Relaxed structures: Mn2PAsS6

One point defect at a time was put into a sheet of Mn2PAsS6: S vacancy (next to 1 P); Mn vacancy. The perfect cell has 30 atoms. Its lattice was held, and the atoms relaxed.

A sheet of Mn2PAsS6, spin-polarized, relaxed in PBE (GPAW):
30
Lattice="8.9716 -5.2235 0 0.0379 10.3814 0 0 0 16.1706" pbc="T T F"
As 0 0 6.466
As 5.994 -0.022 6.466
As 3.016 5.18 6.466
S 7.195 -2.121 6.841
S 3.575 -0.013 6.841
S 1.217 2.09 6.841
S 7.21 2.068 6.841
S 4.217 3.081 6.841
S 0.598 5.189 6.841
S 6.591 5.167 6.841
S 4.233 7.27 6.841
S 1.239 8.283 6.841
Mn 5.981 -3.482 8.192
Mn 2.991 -1.741 8.192
Mn 3.003 1.719 8.192
Mn 6.006 3.439 8.192
Mn 0.013 3.46 8.192
Mn 0.025 6.921 8.192
P 0 0 8.871
P 5.994 -0.022 8.871
P 3.016 5.18 8.871
S 7.998 -3.523 9.578
S 5.008 -1.716 9.578
S 1.96 -0.007 9.578
S 7.954 -0.029 9.578
S 5.02 1.679 9.578
S 2.03 3.486 9.578
S 8.023 3.464 9.578
S 4.976 5.173 9.578
S 2.042 6.881 9.578

A neutral S vacancy (next to 1 P) in a sheet of Mn2PAsS6, 30-atom cell, spin-polarized, relaxed in PBE (GPAW):
29
Lattice="8.9716 -5.2235 0 0.0379 10.3814 0 0 0 16.1706" pbc="T T F"
As 0.031 0 6.431
As 2.841 5.18 6.521
S 1.408 1.861 6.598
S 1.432 8.51 6.598
S 7.116 -2.351 6.806
S 3.893 -0.014 6.812
As 6.31 -0.023 6.751
S 7.133 2.299 6.806
S 4.179 3.152 6.802
S 4.193 7.199 6.802
S 6.422 5.167 6.909
S 0.261 5.19 6.988
Mn 0.035 3.166 8.061
Mn 0.05 7.215 8.061
Mn 3.102 -1.677 8.163
Mn 3.114 1.654 8.163
Mn 5.863 3.479 8.267
Mn 5.875 6.86 8.267
P 2.866 5.18 8.886
P 8.997 5.158 8.866
P 6.332 -0.023 9.153
S 2.016 -0.007 9.501
S 1.957 3.411 9.532
S 1.97 6.956 9.532
S 7.97 -3.558 9.645
S 5.009 -1.678 9.572
S 5.021 1.642 9.572
S 7.996 3.5 9.645
S 4.819 5.173 9.652

A neutral Mn vacancy in a sheet of Mn2PAsS6, 30-atom cell, spin-polarized, relaxed in PBE (GPAW):
29
Lattice="8.9716 -5.2235 0 0.0379 10.3814 0 0 0 16.1706" pbc="T T F"
As 6.055 -0.132 6.506
As 0.065 0.108 6.506
As 2.89 5.182 6.506
S 6.919 -2.202 6.651
S 1.425 1.892 6.651
S 0.665 5.468 6.651
S 3.71 -0.172 6.814
S 7.321 2.244 6.817
S 4.315 2.897 6.817
S 6.383 5.175 6.817
S 4.028 7.232 6.814
S 1.309 8.479 6.814
Mn 3.077 1.615 8.191
Mn 6.006 3.439 8.207
Mn 5.892 6.887 8.191
Mn 0.078 7.037 8.191
Mn 2.991 -1.741 8.316
P 8.862 -5.13 8.902
P 6.13 0.027 8.902
P 2.99 5.038 8.902
S 7.805 -3.571 9.646
S 5.063 -1.683 9.596
S 1.904 0.025 9.596
S 8.008 0.163 9.646
S 5.008 1.655 9.617
S 2.169 3.343 9.646
S 8.05 3.465 9.617
S 4.961 5.195 9.617
S 2.042 6.816 9.596
